Relaxed structures: TiTa2Mo5

One point defect at a time was put into TiTa2Mo5: Mo vacancy (next to 8 Mo); Ti-on-Ta antisite. The perfect cell has 32 atoms. Its lattice was held, and the atoms relaxed.

A neutral Mo vacancy (next to 8 Mo) in TiTa2Mo5 (I4/mmm), 32-atom cell, relaxed in r2SCAN:
{"group": "I4/mmm", "cell": {"a": 9.003, "c": 12.742}, "sites": [["Mo", "2b", 0, 0, 0.5], ["Mo", "4d", 0, 0.5, 0.25], ["Mo", "16n", 0, 0.2465, 0.1232], ["Mo", "16n", 0, 0.2518, 0.3742], ["Ta", "8f", 0.25, 0.25, 0.25], ["Ta", "8h", 0.2493, 0.2493, 0.5], ["Ti", "4c", 0, 0.5, 0], ["Ti", "4e", 0, 0, 0.2524]]}

A neutral Mo vacancy (next to 8 Mo) in TiTa2Mo5 (I4/mmm), 32-atom cell, relaxed in PBEsol:
{"group": "I4/mmm", "cell": {"a": 8.942, "c": 12.655}, "sites": [["Mo", "2b", 0, 0, 0.5], ["Mo", "4d", 0, 0.5, 0.25], ["Mo", "16n", 0, 0.2473, 0.1237], ["Mo", "16n", 0, 0.2514, 0.3745], ["Ta", "8f", 0.25, 0.25, 0.25], ["Ta", "8h", 0.2498, 0.2498, 0.5], ["Ti", "4c", 0, 0.5, 0], ["Ti", "4e", 0, 0, 0.2517]]}

A neutral Ti-on-Ta antisite in TiTa2Mo5 (I4/mmm), 32-atom cell, relaxed in r2SCAN:
{"group": "Fmmm", "cell": {"a": 12.732, "b": 12.732, "c": 12.742}, "sites": [["Mo", "8d", 0.25, 0, 0.25], ["Mo", "8h", 0, 0.2488, 0.5], ["Mo", "32p", 0.1248, 0.1249, 0.3752], ["Mo", "32p", 0.125, 0.1249, 0.125], ["Ta", "4a", 0, 0, 0], ["Ta", "8e", 0.25, 0.25, 0], ["Ta", "8f", 0.25, 0.25, 0.25], ["Ta", "8i", 0, 0, 0.2509], ["Ti", "4b", 0, 0, 0.5], ["Ti", "8c", 0, 0.25, 0.25], ["Ti", "8g", 0.2493, 0, 0.5]]}

A neutral Ti-on-Ta antisite in TiTa2Mo5 (I4/mmm), 32-atom cell, relaxed in PBEsol:
{"group": "Fmmm", "cell": {"a": 12.646, "b": 12.646, "c": 12.655}, "sites": [["Mo", "8d", 0.25, 0, 0.25], ["Mo", "8h", 0, 0.2488, 0.5], ["Mo", "32p", 0.1247, 0.1248, 0.3753], ["Mo", "32p", 0.125, 0.1249, 0.125], ["Ta", "4a", 0, 0, 0], ["Ta", "8e", 0.25, 0.25, 0], ["Ta", "8f", 0.25, 0.25, 0.25], ["Ta", "8i", 0, 0, 0.2509], ["Ti", "4b", 0, 0, 0.5], ["Ti", "8c", 0, 0.25, 0.25], ["Ti", "8g", 0.2493, 0, 0.5]]}
